Relaxed structures: Hf4NiSi

One point defect at a time was put into Hf4NiSi: Si-on-Ni antisite; Hf-on-Ni antisite; Hf vacancy. The perfect cell has 24 atoms. Its lattice was held, and the atoms relaxed.

A neutral Si-on-Ni antisite in Hf4NiSi (P4/mcc), 24-atom cell, relaxed in r2SCAN:
{"group": "I422", "cell": {"a": 9.159, "c": 10.421}, "sites": [["Hf", "16k", 0.091, 0.2467, 0.1247], ["Hf", "16k", 0.0911, 0.2469, 0.6246], ["Ni", "2a", 0, 0, 0], ["Ni", "4e", 0, 0, 0.2431], ["Si", "2b", 0, 0, 0.5], ["Si", "4c", 0, 0.5, 0], ["Si", "4d", 0, 0.5, 0.25]]}

A neutral Si-on-Ni antisite in Hf4NiSi (P4/mcc), 24-atom cell, relaxed in PBEsol:
{"group": "I422", "cell": {"a": 9.111, "c": 10.297}, "sites": [["Hf", "16k", 0.0912, 0.2467, 0.1248], ["Hf", "16k", 0.0915, 0.2469, 0.6248], ["Ni", "2a", 0, 0, 0], ["Ni", "4e", 0, 0, 0.2431], ["Si", "2b", 0, 0, 0.5], ["Si", "4c", 0, 0.5, 0], ["Si", "4d", 0, 0.5, 0.25]]}

A neutral Hf-on-Ni antisite in Hf4NiSi (P4/mcc), 24-atom cell, relaxed in r2SCAN:
{"group": "I422", "cell": {"a": 9.159, "c": 10.421}, "sites": [["Hf", "2b", 0, 0, 0.5], ["Hf", "16k", 0.0878, 0.244, 0.1271], ["Hf", "16k", 0.0949, 0.2555, 0.6282], ["Ni", "2a", 0, 0, 0], ["Ni", "4e", 0, 0, 0.2432], ["Si", "4c", 0, 0.5, 0], ["Si", "4d", 0, 0.5, 0.25]]}

A neutral Hf-on-Ni antisite in Hf4NiSi (P4/mcc), 24-atom cell, relaxed in PBEsol:
{"group": "I422", "cell": {"a": 9.111, "c": 10.297}, "sites": [["Hf", "2b", 0, 0, 0.5], ["Hf", "16k", 0.0884, 0.2446, 0.1267], ["Hf", "16k", 0.095, 0.2546, 0.6285], ["Ni", "2a", 0, 0, 0], ["Ni", "4e", 0, 0, 0.2428], ["Si", "4c", 0, 0.5, 0], ["Si", "4d", 0, 0.5, 0.25]]}

A neutral Hf vacancy in Hf4NiSi (P4/mcc), 24-atom cell, relaxed in r2SCAN:
23
Lattice="0 -6.4766 5.2104 6.4766 0 5.2104 -6.4766 0 5.2104" pbc="T T T"
Hf -2.127 -1.011 2.688
Ni 0.02 -0.053 3.919
Hf -0.734 -2.636 5.21
Hf -4.254 -1.031 5.21
Hf 2.146 -0.971 5.21
Ni -0.032 -6.374 6.452
Si -3.198 -3.256 6.506
Si 3.188 -3.174 6.492
Ni 0.02 -0.053 6.501
Hf 2.075 -5.407 7.684
Hf -5.478 -2.107 7.704
Hf -2.127 -1.011 7.733
Hf -4.401 -5.407 7.947
Hf -1.053 -4.323 7.924
Hf 0.999 -2.107 7.927
Si 3.279 -3.256 9.125
Si -3.289 -3.174 9.139
Hf -2.14 -5.469 10.421
Hf 4.25 -5.482 10.421
Hf 1.027 -4.271 10.421
Hf -1.042 -2.144 10.421
Hf -1.053 -4.323 12.918
Ni -0.032 -6.374 14.39

A neutral Hf vacancy in Hf4NiSi (P4/mcc), 24-atom cell, relaxed in PBEsol:
23
Lattice="0 -6.4422 5.1486 6.4422 0 5.1486 -6.4422 0 5.1486" pbc="T T T"
Hf 0.99 -2.096 2.471
Hf -2.12 -0.998 2.657
Ni 0.011 -0.049 3.876
Hf -0.718 -2.633 5.149
Hf -4.236 -1.022 5.149
Hf 2.138 -0.961 5.149
Ni -0.029 -6.344 6.377
Si -3.183 -3.237 6.433
Si 3.173 -3.16 6.418
Ni 0.011 -0.049 6.421
Hf 2.07 -5.387 7.596
Hf -2.12 -0.998 7.64
Hf -1.039 -4.3 7.824
Hf 0.99 -2.096 7.826
Hf -4.372 -5.387 7.85
Si -3.269 -3.16 9.028
Si 3.26 -3.237 9.013
Hf 4.219 -5.456 10.297
Hf -2.14 -5.432 10.297
Hf 1.023 -4.25 10.297
Hf -1.033 -2.132 10.297
Hf -1.039 -4.3 12.771
Ni -0.029 -6.344 14.217
